Relaxed structures: FeO

Hydrostatic pressure was applied to FeO. The atoms and the lattice relaxed at each pressure.

FeO (I-4m2), spin-polarized, unstable to distortion according to a learned potential, relaxed in LDA:
{"group": "I-4m2", "cell": {"a": 3.107, "c": 4.225}, "sites": [["Fe", "2a", 0, 0, 0], ["O", "2d", 0, 0.5, 0.75]]}

FeO (I-4m2), at 1.5 GPa, spin-polarized, relaxed in LDA (doubtful):
{"group": "I-4m2", "cell": {"a": 3.095, "c": 4.207}, "sites": [["Fe", "2a", 0, 0, 0], ["O", "2d", 0, 0.5, 0.75]]}

FeO (I-4m2), at 3 GPa, spin-polarized, relaxed in LDA (doubtful):
{"group": "I-4m2", "cell": {"a": 3.079, "c": 4.195}, "sites": [["Fe", "2a", 0, 0, 0], ["O", "2d", 0, 0.5, 0.75]]}

FeO (I-4m2), at 4.5 GPa, spin-polarized, relaxed in LDA (doubtful):
{"group": "I-4m2", "cell": {"a": 3.056, "c": 4.185}, "sites": [["Fe", "2a", 0, 0, 0], ["O", "2d", 0, 0.5, 0.75]]}

FeO (I-4m2), at 6 GPa, spin-polarized, relaxed in LDA:
{"group": "I-4m2", "cell": {"a": 2.999, "c": 4.187}, "sites": [["Fe", "2a", 0, 0, 0], ["O", "2d", 0, 0.5, 0.75]]}
